Relaxed structures: C6H16I2N2Pd

Hydrostatic pressure was applied to C6H16I2N2Pd. The atoms and the lattice relaxed at each pressure.

C6H16I2N2Pd (C2/c), relaxed in r2SCAN+rVV10:
{"group": "C2/c", "cell": {"a": 7.849, "b": 14.728, "c": 10.394, "beta": 106.91}, "sites": [["C", "8f", 0.0576, 0.1716, 0.8216], ["C", "8f", 0.1794, 0.4039, 0.2071], ["C", "8f", 0.2413, 0.0791, 0.9977], ["H", "8f", 0.0229, 0.1729, 0.6085], ["H", "8f", 0.0948, 0.3463, 0.1615], ["H", "8f", 0.103, 0.4667, 0.1854], ["H", "8f", 0.1322, 0.0703, 0.0419], ["H", "8f", 0.1435, 0.2318, 0.8405], ["H", "8f", 0.1704, 0.4793, 0.9788], ["H", "8f", 0.1833, 0.3597, 0.9607], ["H", "8f", 0.2274, 0.394, 0.3156], ["I", "8f", 0.217, 0.1459, 0.3748], ["N", "8f", 0.1699, 0.0885, 0.8505], ["Pd", "4e", 0, 0.0189, 0.25]]}

C6H16I2N2Pd (C2/c), relaxed in rVV10:
{"group": "C2/c", "cell": {"a": 7.92, "b": 14.801, "c": 10.383, "beta": 107.48}, "sites": [["C", "8f", 0.0586, 0.1722, 0.8225], ["C", "8f", 0.1774, 0.4034, 0.2054], ["C", "8f", 0.2449, 0.0792, 0.0017], ["H", "8f", 0.0206, 0.1735, 0.6069], ["H", "8f", 0.0922, 0.3457, 0.1593], ["H", "8f", 0.101, 0.4662, 0.1834], ["H", "8f", 0.1364, 0.0713, 0.0461], ["H", "8f", 0.1437, 0.2327, 0.8411], ["H", "8f", 0.1692, 0.4803, 0.975], ["H", "8f", 0.1767, 0.3605, 0.9551], ["H", "8f", 0.2265, 0.3934, 0.315], ["I", "8f", 0.2177, 0.1493, 0.3788], ["N", "8f", 0.1724, 0.0891, 0.8526], ["Pd", "4e", 0, 0.0206, 0.25]]}

C6H16I2N2Pd (C2/c), at 1 GPa, relaxed in r2SCAN+rVV10:
{"group": "C2/c", "cell": {"a": 7.725, "b": 14.478, "c": 10.118, "beta": 107.19}, "sites": [["C", "8f", 0.0585, 0.1728, 0.8238], ["C", "8f", 0.1744, 0.4038, 0.2052], ["C", "8f", 0.2447, 0.0779, 0.0044], ["H", "8f", 0.0232, 0.174, 0.6046], ["H", "8f", 0.088, 0.3454, 0.1574], ["H", "8f", 0.0972, 0.4678, 0.1832], ["H", "8f", 0.1334, 0.0686, 0.0491], ["H", "8f", 0.1463, 0.2338, 0.8436], ["H", "8f", 0.1661, 0.4818, 0.972], ["H", "8f", 0.1779, 0.3604, 0.9514], ["H", "8f", 0.2234, 0.3933, 0.3167], ["I", "8f", 0.2207, 0.1497, 0.377], ["N", "8f", 0.1725, 0.0883, 0.8533], ["Pd", "4e", 0, 0.0202, 0.25]]}

C6H16I2N2Pd (C2/c), at 1 GPa, relaxed in rVV10:
{"group": "C2/c", "cell": {"a": 7.779, "b": 14.599, "c": 10.125, "beta": 107.58}, "sites": [["C", "8f", 0.0593, 0.1743, 0.8245], ["C", "8f", 0.1721, 0.4018, 0.2034], ["C", "8f", 0.2478, 0.0791, 0.0079], ["H", "8f", 0.0217, 0.1753, 0.6035], ["H", "8f", 0.0857, 0.3433, 0.1556], ["H", "8f", 0.0941, 0.4654, 0.1807], ["H", "8f", 0.1369, 0.0694, 0.0525], ["H", "8f", 0.1461, 0.2356, 0.844], ["H", "8f", 0.1634, 0.4807, 0.9688], ["H", "8f", 0.1741, 0.3597, 0.9463], ["H", "8f", 0.222, 0.3917, 0.3157], ["I", "8f", 0.2227, 0.1503, 0.3795], ["N", "8f", 0.1749, 0.0902, 0.8553], ["Pd", "4e", 0, 0.0202, 0.25]]}

C6H16I2N2Pd (C2/c), at 2 GPa, relaxed in r2SCAN+rVV10:
{"group": "C2/c", "cell": {"a": 7.618, "b": 14.326, "c": 9.932, "beta": 107.25}, "sites": [["C", "8f", 0.0589, 0.1743, 0.8253], ["C", "8f", 0.1706, 0.4029, 0.2039], ["C", "8f", 0.2469, 0.0776, 0.009], ["H", "8f", 0.0243, 0.1753, 0.6022], ["H", "8f", 0.0832, 0.3439, 0.1552], ["H", "8f", 0.0925, 0.4676, 0.1814], ["H", "8f", 0.1337, 0.0678, 0.0538], ["H", "8f", 0.1482, 0.2358, 0.8459], ["H", "8f", 0.1626, 0.4826, 0.9675], ["H", "8f", 0.1748, 0.3602, 0.9449], ["H", "8f", 0.2202, 0.3922, 0.3175], ["I", "8f", 0.224, 0.1505, 0.3774], ["N", "8f", 0.1742, 0.0889, 0.8552], ["Pd", "4e", 0, 0.0203, 0.25]]}

C6H16I2N2Pd (C2/c), at 2 GPa, relaxed in rVV10:
{"group": "C2/c", "cell": {"a": 7.683, "b": 14.466, "c": 9.953, "beta": 107.63}, "sites": [["C", "8f", 0.0594, 0.1756, 0.8259], ["C", "8f", 0.1686, 0.401, 0.2018], ["C", "8f", 0.2491, 0.079, 0.0121], ["H", "8f", 0.0234, 0.1764, 0.6015], ["H", "8f", 0.0822, 0.3417, 0.1535], ["H", "8f", 0.0889, 0.4649, 0.1778], ["H", "8f", 0.1362, 0.0688, 0.0565], ["H", "8f", 0.1473, 0.2374, 0.8465], ["H", "8f", 0.1609, 0.4813, 0.9645], ["H", "8f", 0.1722, 0.3595, 0.9399], ["H", "8f", 0.2185, 0.3913, 0.3162], ["I", "8f", 0.2255, 0.1509, 0.38], ["N", "8f", 0.1763, 0.0907, 0.8571], ["Pd", "4e", 0, 0.02, 0.25]]}

C6H16I2N2Pd (C2/c), at 3 GPa, relaxed in r2SCAN+rVV10:
{"group": "C2/c", "cell": {"a": 7.541, "b": 14.205, "c": 9.791, "beta": 107.34}, "sites": [["C", "8f", 0.0594, 0.1755, 0.8265], ["C", "8f", 0.1682, 0.4023, 0.2033], ["C", "8f", 0.2485, 0.0774, 0.0122], ["H", "8f", 0.0249, 0.1766, 0.6002], ["H", "8f", 0.0801, 0.3426, 0.1541], ["H", "8f", 0.089, 0.4674, 0.1801], ["H", "8f", 0.1338, 0.0674, 0.0572], ["H", "8f", 0.1498, 0.2374, 0.8478], ["H", "8f", 0.1608, 0.4836, 0.9646], ["H", "8f", 0.1717, 0.3604, 0.94], ["H", "8f", 0.2183, 0.3917, 0.3186], ["I", "8f", 0.2261, 0.1513, 0.3778], ["N", "8f", 0.1755, 0.0895, 0.8565], ["Pd", "4e", 0, 0.0201, 0.25]]}

C6H16I2N2Pd (C2/c), at 3 GPa, relaxed in rVV10:
{"group": "C2/c", "cell": {"a": 7.607, "b": 14.344, "c": 9.812, "beta": 107.75}, "sites": [["C", "8f", 0.0599, 0.1765, 0.8271], ["C", "8f", 0.1658, 0.4001, 0.2013], ["C", "8f", 0.2486, 0.4216, 0.9847], ["H", "8f", 0.0237, 0.1771, 0.5993], ["H", "8f", 0.0786, 0.3402, 0.1524], ["H", "8f", 0.0854, 0.4645, 0.177], ["H", "8f", 0.1371, 0.0682, 0.06], ["H", "8f", 0.1491, 0.2386, 0.8485], ["H", "8f", 0.1586, 0.4827, 0.9618], ["H", "8f", 0.1681, 0.36, 0.9353], ["H", "8f", 0.2169, 0.3904, 0.3174], ["I", "8f", 0.2281, 0.1518, 0.3799], ["N", "8f", 0.178, 0.0912, 0.8584], ["Pd", "4e", 0, 0.02, 0.25]]}

C6H16I2N2Pd (C2/c), at 4 GPa, relaxed in r2SCAN+rVV10:
{"group": "C2/c", "cell": {"a": 7.484, "b": 14.092, "c": 9.678, "beta": 107.37}, "sites": [["C", "8f", 0.0596, 0.1764, 0.8274], ["C", "8f", 0.1663, 0.4016, 0.2027], ["C", "8f", 0.2498, 0.0769, 0.0147], ["H", "8f", 0.0255, 0.1772, 0.5986], ["H", "8f", 0.077, 0.3418, 0.152], ["H", "8f", 0.0873, 0.4674, 0.1801], ["H", "8f", 0.1341, 0.066, 0.0598], ["H", "8f", 0.1508, 0.2386, 0.8493], ["H", "8f", 0.1584, 0.4845, 0.9624], ["H", "8f", 0.1704, 0.3606, 0.936], ["H", "8f", 0.217, 0.3903, 0.3191], ["I", "8f", 0.2281, 0.1522, 0.378], ["N", "8f", 0.1765, 0.0898, 0.8576], ["Pd", "4e", 0, 0.0203, 0.25]]}
